Relaxed structures: YAu3Ga2

Films of YAu3Ga2 with (100) faces were cut to different thicknesses. Each has the bulk's composition, and bare surfaces. Indices refer to the conventional cell of the ordered crystal (C2/m). The in-plane lattice was held at the bulk's, and all atoms relaxed.

YAu3Ga2 (C2/m), relaxed in PBEsol:
{"group": "C2/m", "cell": {"a": 15.796, "b": 4.419, "c": 6.569, "beta": 105.13}, "sites": [["Au", "4i", 0.0658, 0, 0.6935], ["Au", "4i", 0.1379, 0.5, 0.4963], ["Au", "4i", 0.1903, 0.5, 0.9391], ["Ga", "4i", 0.0117, 0.5, 0.8059], ["Ga", "4i", 0.2287, 0, 0.6699], ["Y", "4i", 0.1205, 0, 0.1736]]}

The (100) surface of YAu3Ga2 (C2/m), 7.6 Å film, relaxed in r2SCAN:
12
Lattice="4.457 0 0 0 6.6418 0 0 0 20.2647" pbc="T T F"
Ga 2.228 2.117 6.813
Au 0 3.278 7.028
Y 0 6.426 7.987
Au 2.228 4.462 8.371
Au 2.228 1.522 9.364
Ga 0 3.02 9.696
Ga 2.228 5.716 10.568
Au 0 0.573 10.901
Au 0 4.275 11.894
Y 2.228 2.31 12.277
Au 2.228 5.458 13.236
Ga 0 6.62 13.451

The (100) surface of YAu3Ga2 (C2/m), 7.6 Å film, relaxed in PBEsol:
12
Lattice="4.4188 0 0 0 6.5697 0 0 0 20.2647" pbc="T T F"
Ga 2.209 2.027 6.797
Au 0 3.204 7.016
Y 0 6.303 8.061
Au 2.209 4.331 8.401
Au 2.209 1.442 9.335
Ga 0 3.025 9.674
Ga 2.209 5.617 10.59
Au 0 0.63 10.93
Au 0 4.311 11.863
Y 2.209 2.339 12.204
Au 2.209 5.438 13.249
Ga 0 0.046 13.468

The (100) surface of YAu3Ga2 (C2/m), 15.2 Å film, relaxed in r2SCAN:
24
Lattice="4.457 0 0 0 6.6418 0 0 0 27.8845" pbc="T T F"
Ga 2.228 1.811 6.75
Au 0 2.97 6.992
Y 0 6.145 8.113
Au 2.228 4.086 8.359
Au 2.228 1.203 9.3
Ga 0 3.084 9.669
Ga 2.228 5.544 10.447
Au 0 0.844 11.04
Au 0 4.745 11.788
Y 2.228 2.737 12.102
Au 2.228 6.451 12.924
Ga 0 0.77 13.777
Ga 0 3.42 14.108
Au 2.228 4.381 14.961
Y 2.228 1.453 15.783
Au 0 6.086 16.096
Au 0 3.346 16.845
Ga 2.228 5.287 17.437
Ga 0 1.106 18.216
Au 2.228 2.986 18.584
Au 2.228 0.104 19.525
Y 0 4.686 19.772
Au 0 1.22 20.892
Ga 2.228 2.378 21.135

The (100) surface of YAu3Ga2 (C2/m), 15.2 Å film, relaxed in PBEsol:
24
Lattice="4.4188 0 0 0 6.5697 0 0 0 27.8845" pbc="T T F"
Ga 2.209 1.75 6.785
Au 0 2.921 7.03
Y 0 6.135 8.144
Au 2.209 4.09 8.321
Au 2.209 1.272 9.365
Ga 0 3.068 9.686
Ga 2.209 5.497 10.431
Au 0 0.824 11.069
Au 0 4.686 11.796
Y 2.209 2.711 12.133
Au 2.209 6.34 12.911
Ga 0 0.748 13.774
Ga 0 3.397 14.11
Au 2.209 4.374 14.974
Y 2.209 1.433 15.751
Au 0 6.028 16.088
Au 0 3.32 16.815
Ga 2.209 5.217 17.454
Ga 0 1.077 18.198
Au 2.209 2.872 18.519
Au 2.209 0.054 19.564
Y 0 4.579 19.74
Au 0 1.223 20.854
Ga 2.209 2.395 21.099

The (100) surface of YAu3Ga2 (C2/m), 22.9 Å film, relaxed in r2SCAN:
36
Lattice="4.457 0 0 0 6.6418 0 0 0 35.5042" pbc="T T F"
Ga 2.228 1.835 6.724
Au 0 2.992 6.97
Y 0 6.161 8.088
Au 2.228 4.096 8.342
Au 2.228 1.21 9.272
Ga 0 3.086 9.646
Ga 2.228 5.552 10.425
Au 0 0.842 11.019
Au 0 4.733 11.768
Y 2.228 2.731 12.062
Au 2.228 6.454 12.887
Ga 0 0.732 13.763
Ga 0 3.391 14.099
Au 2.228 4.376 14.897
Y 2.228 1.429 15.762
Au 0 5.989 16.063
Au 0 3.248 16.835
Ga 2.228 5.255 17.397
Ga 0 1.03 18.108
Au 2.228 3.036 18.67
Au 2.228 0.295 19.442
Y 0 4.856 19.742
Au 0 1.909 20.607
Ga 2.228 2.894 21.405
Ga 2.228 5.552 21.741
Au 0 6.473 22.617
Y 0 3.554 23.442
Au 2.228 1.552 23.736
Au 2.228 5.442 24.485
Ga 0 0.732 25.079
Ga 2.228 3.199 25.859
Au 0 5.074 26.233
Au 0 2.189 27.162
Y 2.228 0.123 27.416
Au 2.228 3.293 28.534
Ga 0 4.45 28.781

The (100) surface of YAu3Ga2 (C2/m), 22.9 Å film, relaxed in PBEsol:
36
Lattice="4.4188 0 0 0 6.5697 0 0 0 35.5042" pbc="T T F"
Ga 2.209 1.773 6.777
Au 0 2.943 7.032
Y 0 6.153 8.144
Au 2.209 4.097 8.334
Au 2.209 1.277 9.356
Ga 0 3.079 9.687
Ga 2.209 5.509 10.434
Au 0 0.838 11.072
Au 0 4.69 11.803
Y 2.209 2.718 12.116
Au 2.209 6.363 12.897
Ga 0 0.738 13.78
Ga 0 3.378 14.127
Au 2.209 4.378 14.922
Y 2.209 1.435 15.769
Au 0 5.954 16.051
Au 0 3.263 16.846
Ga 2.209 5.189 17.417
Ga 0 1.027 18.087
Au 2.209 2.954 18.658
Au 2.209 0.263 19.453
Y 0 4.782 19.735
Au 0 1.839 20.582
Ga 2.209 2.838 21.377
Ga 2.209 5.478 21.724
Au 0 6.423 22.607
Y 0 3.498 23.388
Au 2.209 1.527 23.702
Au 2.209 5.378 24.432
Ga 0 0.707 25.07
Ga 2.209 3.137 25.817
Au 0 4.94 26.148
Au 0 2.12 27.17
Y 2.209 0.063 27.36
Au 2.209 3.274 28.473
Ga 0 4.443 28.728
